Relaxed structures: Pt3Ge

Hydrostatic pressure was applied to Pt3Ge. The atoms and the lattice relaxed at each pressure.

Pt3Ge (C2/m), at 3 GPa, relaxed in PBEsol (Quantum ESPRESSO):
{"group": "C2/m", "cell": {"a": 7.776, "b": 7.772, "c": 5.454, "beta": 133.99}, "sites": [["Ge", "4i", 0.2322, 0.5, 0.502], ["Pt", "4g", 0, 0.199, 0], ["Pt", "4h", 0, 0.2643, 0.5], ["Pt", "4i", 0.2186, 0.5, 0.0413]]}

Pt3Ge (C2/m), at 6 GPa, relaxed in PBEsol (Quantum ESPRESSO):
{"group": "C2/m", "cell": {"a": 7.739, "b": 7.739, "c": 5.44, "beta": 133.97}, "sites": [["Ge", "4i", 0.2336, 0.5, 0.5021], ["Pt", "4g", 0, 0.1994, 0], ["Pt", "4h", 0, 0.2638, 0.5], ["Pt", "4i", 0.218, 0.5, 0.0392]]}

Pt3Ge (C2/m), at 12 GPa, relaxed in PBEsol (Quantum ESPRESSO):
{"group": "C2/m", "cell": {"a": 7.673, "b": 7.67, "c": 5.416, "beta": 133.95}, "sites": [["Ge", "4i", 0.2359, 0.5, 0.5013], ["Pt", "4g", 0, 0.1997, 0], ["Pt", "4h", 0, 0.2624, 0.5], ["Pt", "4i", 0.2162, 0.5, 0.0343]]}
